Relaxed structures: ZnSnP2

Superlattices of ZnSnP2 and ZnSnAs2 were built with (001) interfaces. Each has n planes of P and then n of As, and n was varied. Each stands free: its atoms and lattice relaxed, so the two kinds of layer share one in-plane lattice. The two pure crystals are given unstrained, in the same structure.

ZnSnAsP (I212121), 1 + 1 superlattice, relaxed in HSE06 (VASP):
{"group": "I2_12_12_1", "cell": {"a": 5.754, "b": 5.78, "c": 11.565}, "sites": [["As", "4a", 0.2251, 0.5, 0.75], ["P", "4b", 0.25, 0.0129, 0.5], ["Sn", "4c", 0, 0.25, 0.1233], ["Zn", "4c", 0, 0.25, 0.6169]]}

ZnSnAsP (I212121), 1 + 1 superlattice, relaxed in PBEsol (VASP):
{"group": "I2_12_12_1", "cell": {"a": 5.714, "b": 5.742, "c": 11.526}, "sites": [["As", "4a", 0.2176, 0.5, 0.75], ["P", "4b", 0.25, 0.0183, 0.5], ["Sn", "4c", 0, 0.25, 0.1238], ["Zn", "4c", 0, 0.25, 0.6157]]}

ZnSnAsP (I212121), 1 + 1 superlattice, relaxed in r2SCAN (VASP):
{"group": "I2_12_12_1", "cell": {"a": 5.738, "b": 5.763, "c": 11.557}, "sites": [["As", "4a", 0.2209, 0.5, 0.75], ["P", "4b", 0.25, 0.0165, 0.5], ["Sn", "4c", 0, 0.25, 0.1236], ["Zn", "4c", 0, 0.25, 0.6162]]}

ZnSnAsP (P-4), 2 + 2 superlattice, relaxed in HSE06 (VASP):
{"group": "P-4", "cell": {"a": 5.77, "c": 11.564}, "sites": [["As", "4h", 0.2472, 0.7261, 0.6295], ["P", "4h", 0.2364, 0.2477, 0.8794], ["Sn", "1b", 0, 0, 0.5], ["Sn", "1c", 0.5, 0.5, 0], ["Sn", "2g", 0, 0.5, 0.2445], ["Zn", "1a", 0, 0, 0], ["Zn", "1d", 0.5, 0.5, 0.5], ["Zn", "2g", 0, 0.5, 0.7635]]}

ZnSnAsP (P-4), 2 + 2 superlattice, relaxed in PBEsol (VASP):
{"group": "P-4", "cell": {"a": 5.73, "c": 11.518}, "sites": [["As", "4h", 0.2458, 0.7187, 0.6298], ["P", "4h", 0.2309, 0.2465, 0.8798], ["Sn", "1b", 0, 0, 0.5], ["Sn", "1c", 0.5, 0.5, 0], ["Sn", "2g", 0, 0.5, 0.2452], ["Zn", "1a", 0, 0, 0], ["Zn", "1d", 0.5, 0.5, 0.5], ["Zn", "2g", 0, 0.5, 0.7659]]}

ZnSnAsP (P-4), 2 + 2 superlattice, relaxed in r2SCAN (VASP):
{"group": "P-4", "cell": {"a": 5.753, "c": 11.549}, "sites": [["As", "4h", 0.2465, 0.7219, 0.6296], ["P", "4h", 0.2328, 0.2472, 0.8796], ["Sn", "1b", 0, 0, 0.5], ["Sn", "1c", 0.5, 0.5, 0], ["Sn", "2g", 0, 0.5, 0.245], ["Zn", "1a", 0, 0, 0], ["Zn", "1d", 0.5, 0.5, 0.5], ["Zn", "2g", 0, 0.5, 0.7648]]}

ZnSnAs2 (I-42d), relaxed in HSE06 (VASP):
{"group": "I-42d", "cell": {"a": 5.88, "c": 11.781}, "sites": [["As", "8d", 0.2305, 0.75, 0.125], ["Sn", "4b", 0, 0, 0.5], ["Zn", "4a", 0, 0, 0]]}
